Ga4Te (P-421c)

Ga4Te was derived from In4S (P-421c; itself made from Pd4Se by substitution) by replacing S by Te, then replacing In by Ga.

How was it computed?
The geometry is from PBEsol (GPAW, 550 eV cutoff) under symmetry constraints. Values from the machine-learned potential PET-OMat-S follow a separate relaxation.

Computing times, on virtual CPUs of a shared server
Method | k-points | One run
PBEsol (GPAW) | 5×5×5 | 47 s on 2 CPUs
r2SCAN (VASP) | 5×5×5 | not given
PET-OMat-S | n/a | under 1 s on 1 CPU
One run is the wall time to compute the 10-atom cell from scratch, at fixed geometry with those k-points, plus any analysis of its bands, orbitals and charges, which differs between methods.

A machine-learned potential finds that this structure, once disturbed, distorts and gains at least 78 meV per atom. The density of states is a broadened average over interpolated bands, and can be 20% or more from the value at the Fermi level itself.

Where are the atoms?
The crystal is tetragonal (P-421c). Its primitive cell in POSCAR format:
Ga4Te
1.0
6.1728 0 0
0 6.1728 0
0 0 5.5098
Te Ga
2 8
Direct
0.5 0.5 0.5
0 0 0
0.7951 0.4412 0.9279
0.9412 0.2951 0.4279
0.0588 0.7049 0.4279
0.5588 0.7951 0.0721
0.2951 0.0588 0.5721
0.7049 0.9412 0.5721
0.2049 0.5588 0.9279
0.4412 0.2049 0.0721

What does the calculation predict?
Property | PBEsol | PET-OMat-S
Formation energy (eV/atom) | 0.043 | 0.044
Volume per atom (Å³) | 20.99 | 23.05
Density of states at E_F (states/eV per atom) | 0.44 | n/a

It has no band gap in PBEsol, and the states at the Fermi level are mainly Ga p and Te p.

What is known of its stability?
At 0 K, PET-OMat-S finds it unstable, with imaginary vibration at the zone centre (down to 35i cm⁻¹). In PBEsol it is unstable against its elements.